V3Cr7W2 (Immm)

V3Cr7W2 was derived from VW3 (Fm-3m) by replacing 77.8% of the W by Cr in an ordered pattern.

Structure relaxed by r2SCAN in our DFT code. Also run on that structure: LDA (VASP). Relaxed separately: PBEsol (our DFT code) and the machine-learned potential SevenNet-0.

Computing times, on virtual CPUs of a shared AMD EPYC server
Method | k-points | One run
r2SCAN (our DFT code) | 7×7×7 | 92 s on 1 CPU
PBEsol (our DFT code) | 7×7×7 | 73 s on 1 CPU
LDA (VASP) | 7×7×7 | not given
SevenNet-0 | n/a | under 1 s on 1 CPU
One run is the wall time to compute the 12-atom cell from scratch, at fixed geometry with those k-points, plus any analysis of its bands, orbitals and charges, which differs between methods.

The properties listed below are for a state with no moment on Cr. The density of states is a broadened average over interpolated bands, and can be 20% or more from the value at the Fermi level itself.

data_V3Cr7W2
_symmetry_space_group_name_H-M 'Immm'
_symmetry_Int_Tables_number 71
_cell_length_a 4.147
_cell_length_b 5.86
_cell_length_c 12.402
_cell_angle_alpha 90
_cell_angle_beta 90
_cell_angle_gamma 90
loop_
_atom_site_label
_atom_site_fract_x
_atom_site_fract_y
_atom_site_fract_z
V1 0 0 0.3355
V2 0 0 0
W1 0.5 0 0.1665
Cr1 0 0.5 0
Cr2 0 0.2433 0.5
Cr3 0 0.2533 0.1638

Property | Method and value
Formation energy (eV/atom) | r2SCAN gives 0.093, PBEsol gives −0.053, SevenNet-0 gives −0.156
Volume per atom (Å³) | r2SCAN gives 12.56, PBEsol gives 12.35, SevenNet-0 gives 12.80
Bulk modulus (GPa) | PBEsol gives 267
Density of states within 0.4 eV of E_F (states/eV per atom) | r2SCAN gives 0.59, PBEsol gives 0.62, LDA gives 0.65
Shear modulus (GPa) | PBEsol gives 117
Debye temperature from elasticity (K) | PBEsol gives 494

It has no band gap in r2SCAN, and the states at the Fermi level are mainly Cr d.

At 0 K, r2SCAN finds no imaginary vibration at the zone centre, though SevenNet-0 finds it unstable against strain. In r2SCAN it is unstable against its elements.